Relaxed structures: SrLaCuSe3

Films of SrLaCuSe3 with (010) faces were cut to different thicknesses. Each has the bulk's composition, and bare surfaces. Indices refer to the conventional cell of the ordered crystal (P21/m). The in-plane lattice was held at the bulk's, and all atoms relaxed.

The (010) surface of SrLaCuSe3 (P21/m), 4.1 Å film, relaxed in HSE06:
12
Lattice="9.1171 -0.0118 0 -1.6893 8.6936 0 0 0 15.061" pbc="T T F"
Se -0.212 7.982 5.799
Se -0.427 3.089 6.083
Cu 1.974 8.491 6.672
La 0.753 5.578 6.946
Sr 6.219 7.299 7.138
Se 3.368 6.656 7.479
Se 4.06 2.026 7.582
Sr 1.209 1.383 7.923
La 6.675 3.104 8.115
Cu 5.454 0.191 8.389
Se 7.855 5.592 8.978
Se 7.64 0.7 9.262

The (010) surface of SrLaCuSe3 (P21/m), 4.1 Å film, relaxed in PBEsol:
12
Lattice="8.9664 0 0 -1.6502 8.6023 0 0 0 15.061" pbc="T T F"
Se -0.14 7.924 5.752
Se -0.388 2.922 6.217
Cu 1.957 8.367 6.723
La 0.762 5.485 6.87
Sr 6.088 7.368 7.002
Se 4.004 2.021 7.485
Se 3.312 6.581 7.576
Sr 1.228 1.235 8.059
La 6.554 3.118 8.191
Cu 5.359 0.235 8.338
Se 7.704 5.681 8.844
Se 7.456 0.678 9.309

The (010) surface of SrLaCuSe3 (P21/m), 4.1 Å film, relaxed in r2SCAN:
12
Lattice="9.1019 -0.0143 0 -1.6889 8.7183 0 0 0 15.061" pbc="T T F"
Se -0.166 8.014 5.795
Se -0.422 3.047 6.126
Cu 1.961 8.491 6.739
La 0.769 5.57 6.917
Sr 6.204 7.36 7.077
Se 4.049 2.029 7.535
Se 3.364 6.675 7.526
Sr 1.209 1.344 7.984
La 6.644 3.134 8.144
Cu 5.452 0.213 8.322
Se 7.835 5.657 8.935
Se 7.579 0.69 9.266

The (010) surface of SrLaCuSe3 (P21/m), 6.2 Å film, relaxed in HSE06:
18
Lattice="9.1171 -0.0118 0 -1.6893 8.6936 0 0 0 17.122" pbc="T T F"
Se 5.176 0.95 5.862
La 7.03 3.052 6.505
Se 0.604 3.647 6.46
Se -0.438 7.836 6.497
Sr 5.64 7.557 6.634
Cu 1.894 8.164 6.84
Cu 5.251 0.617 8.561
Se 7.667 1.132 8.561
Sr 1.517 1.536 8.561
Se 6.353 5.03 8.561
La 0.359 5.844 8.561
Se 3.173 6.838 8.561
Cu 1.894 8.164 10.282
Sr 5.64 7.557 10.488
La 7.03 3.052 10.617
Se -0.438 7.836 10.625
Se 0.604 3.647 10.662
Se 5.176 0.95 11.26

The (010) surface of SrLaCuSe3 (P21/m), 6.2 Å film, relaxed in PBEsol:
18
Lattice="8.9664 0 0 -1.6502 8.6023 0 0 0 17.122" pbc="T T F"
Se 4.98 0.976 6.03
La 6.897 3.038 6.531
Se 0.612 3.596 6.474
Se -0.399 7.757 6.52
Sr 5.562 7.497 6.667
Cu 1.868 8.047 7.054
Cu 5.172 0.697 8.561
Se 7.585 1.131 8.561
Sr 1.578 1.545 8.561
Se 6.256 5.007 8.561
La 0.36 5.749 8.561
Se 3.188 6.686 8.561
Cu 1.868 8.047 10.068
Sr 5.562 7.497 10.455
La 6.897 3.038 10.591
Se 0.612 3.596 10.648
Se -0.399 7.757 10.602
Se 4.98 0.976 11.092

The (010) surface of SrLaCuSe3 (P21/m), 6.2 Å film, relaxed in r2SCAN:
18
Lattice="9.1019 -0.0143 0 -1.6889 8.7183 0 0 0 17.122" pbc="T T F"
Se 5.094 0.966 5.953
La 7.006 3.055 6.503
Se 0.606 3.649 6.45
Se -0.407 7.862 6.499
Sr 5.638 7.576 6.641
Cu 1.886 8.187 6.991
Cu 5.23 0.654 8.561
Se 7.666 1.122 8.561
Sr 1.56 1.554 8.561
Se 6.347 5.051 8.561
La 0.36 5.837 8.561
Se 3.195 6.814 8.561
Cu 1.886 8.187 10.131
Sr 5.638 7.576 10.481
La 7.006 3.055 10.619
Se -0.407 7.862 10.623
Se 0.606 3.649 10.672
Se 5.094 0.966 11.169

The (010) surface of SrLaCuSe3 (P21/m), 8.2 Å film, relaxed in HSE06:
24
Lattice="9.1171 -0.0118 0 -1.6893 8.6936 0 0 0 19.1831" pbc="T T F"
Se 5.38 0.73 5.84
Se 0.742 3.496 6.354
Se -0.202 7.771 6.395
La 7.139 2.811 6.659
Sr 5.822 7.434 6.844
Cu 2.121 8.014 6.871
Sr 1.761 1.45 8.314
La 0.522 5.696 8.274
Se 6.605 4.96 8.481
Cu 5.327 0.636 8.557
Se 7.801 0.996 8.797
Se 3.251 6.817 8.784
Se 4.176 1.865 10.399
Se -0.373 7.686 10.386
Cu 2.101 8.046 10.626
Se 0.823 3.722 10.702
La 6.906 2.986 10.909
Sr 5.667 7.232 10.869
Cu 5.307 0.668 12.312
Sr 1.606 1.248 12.339
La 0.289 5.87 12.524
Se 7.63 0.911 12.788
Se 6.686 5.186 12.83
Se 2.048 7.952 13.343

The (010) surface of SrLaCuSe3 (P21/m), 8.2 Å film, relaxed in PBEsol:
24
Lattice="8.9664 0 0 -1.6502 8.6023 0 0 0 19.1831" pbc="T T F"
Se 5.167 0.739 5.967
Se 0.667 3.436 6.367
Se -0.197 7.673 6.418
La 6.933 2.805 6.724
Sr 5.714 7.381 6.879
Cu 2.065 7.891 7.031
Sr 1.74 1.431 8.304
La 0.505 5.607 8.291
Se 6.466 4.953 8.54
Cu 5.22 0.626 8.611
Se 7.654 0.986 8.823
Se 3.222 6.71 8.81
Se 4.094 1.892 10.373
Se -0.338 7.616 10.361
Se 0.85 3.65 10.643
Cu 2.096 7.977 10.572
La 6.811 2.995 10.892
Sr 5.576 7.172 10.879
Cu 5.251 0.711 12.152
Sr 1.602 1.221 12.304
La 0.383 5.797 12.459
Se 7.513 0.929 12.765
Se 6.649 5.166 12.816
Se 2.149 7.863 13.216

The (010) surface of SrLaCuSe3 (P21/m), 8.2 Å film, relaxed in r2SCAN:
24
Lattice="9.1019 -0.0143 0 -1.6889 8.7183 0 0 0 19.1831" pbc="T T F"
Se 5.298 0.728 5.878
Se 0.704 3.497 6.345
Se -0.19 7.796 6.395
La 7.076 2.817 6.661
Sr 5.794 7.454 6.839
Cu 2.097 8.044 6.97
Sr 1.751 1.459 8.31
La 0.51 5.701 8.272
Se 6.574 4.986 8.491
Cu 5.292 0.626 8.574
Se 7.757 0.984 8.793
Se 3.242 6.829 8.8
Se 4.171 1.875 10.383
Se -0.344 7.72 10.39
Cu 2.121 8.078 10.609
Se 0.839 3.718 10.692
La 6.903 3.003 10.911
Sr 5.662 7.245 10.873
Cu 5.316 0.66 12.213
Sr 1.619 1.25 12.344
La 0.337 5.887 12.522
Se 7.603 0.908 12.788
Se 6.709 5.207 12.838
Se 2.115 7.976 13.305

The (010) surface of SrLaCuSe3 (P21/m), 10.3 Å film, relaxed in HSE06:
30
Lattice="9.1171 -0.0118 0 -1.6893 8.6936 0 0 0 21.2441" pbc="T T F"
Se 5.482 0.734 5.35
La 7.033 2.851 6.443
Se 0.623 3.571 6.432
Se -0.268 7.995 6.455
Sr 5.739 7.532 6.593
Cu 2.141 8.297 6.656
Se 6.456 5.034 8.329
La 0.404 5.855 8.3
Sr 1.526 1.535 8.548
Se 3.175 6.947 8.525
Se 7.538 1.018 8.672
Cu 5.148 0.582 9.085
Se 4.021 2.024 10.622
La 6.829 3.112 10.622
Se 0.603 3.814 10.622
Sr 5.587 7.151 10.622
Se -0.38 7.746 10.622
Cu 2.047 7.75 10.622
Cu 5.148 0.582 12.159
Se 7.538 1.018 12.572
Sr 1.526 1.535 12.696
Se 3.175 6.947 12.719
Se 6.456 5.034 12.915
La 0.404 5.855 12.944
Cu 2.141 8.297 14.588
Sr 5.739 7.532 14.651
La 7.033 2.851 14.801
Se 0.623 3.571 14.812
Se -0.268 7.995 14.79
Se 5.482 0.734 15.894

The (010) surface of SrLaCuSe3 (P21/m), 10.3 Å film, relaxed in PBEsol:
30
Lattice="8.9664 0 0 -1.6502 8.6023 0 0 0 21.2441" pbc="T T F"
Se 5.257 0.756 5.543
La 6.887 2.859 6.506
Se 0.613 3.538 6.484
Se -0.242 7.899 6.502
Sr 5.638 7.469 6.656
Cu 2.101 8.178 6.886
Se 6.349 5.009 8.38
La 0.412 5.788 8.366
Sr 1.549 1.522 8.556
Se 3.164 6.827 8.596
Se 7.44 1.018 8.689
Cu 5.087 0.577 9.034
Se 3.962 1.945 10.622
La 6.713 3.078 10.622
Se 0.63 3.751 10.622
Sr 5.543 7.129 10.622
Se -0.339 7.696 10.622
Cu 2.056 7.77 10.622
Cu 5.087 0.577 12.21
Se 7.44 1.018 12.555
Se 3.164 6.827 12.648
Sr 1.549 1.522 12.688
Se 6.349 5.009 12.864
La 0.412 5.788 12.878
Cu 2.101 8.178 14.358
Sr 5.638 7.469 14.588
La 6.887 2.859 14.738
Se -0.242 7.899 14.743
Se 0.613 3.538 14.76
Se 5.257 0.756 15.701

The (010) surface of SrLaCuSe3 (P21/m), 10.3 Å film, relaxed in r2SCAN:
30
Lattice="9.1019 -0.0143 0 -1.6889 8.7183 0 0 0 21.2441" pbc="T T F"
Se 5.408 0.726 5.396
La 6.988 2.857 6.44
Se 0.604 3.577 6.427
Se -0.233 8.024 6.454
Sr 5.73 7.555 6.594
Cu 2.149 8.324 6.771
Se 6.441 5.059 8.332
La 0.407 5.867 8.303
Sr 1.54 1.544 8.54
Se 3.179 6.961 8.546
Se 7.509 1.013 8.671
Cu 5.129 0.559 9.138
Se 4.019 2.041 10.622
La 6.823 3.12 10.622
Se 0.621 3.82 10.622
Sr 5.608 7.183 10.622
Se -0.35 7.783 10.622
Cu 2.059 7.77 10.622
Cu 5.129 0.559 12.106
Se 7.509 1.013 12.573
Sr 1.54 1.544 12.704
Se 3.179 6.961 12.698
Se 6.441 5.059 12.912
La 0.407 5.867 12.941
Cu 2.149 8.324 14.473
Sr 5.73 7.555 14.65
La 6.988 2.857 14.804
Se 0.604 3.577 14.817
Se -0.233 8.024 14.79
Se 5.408 0.726 15.848
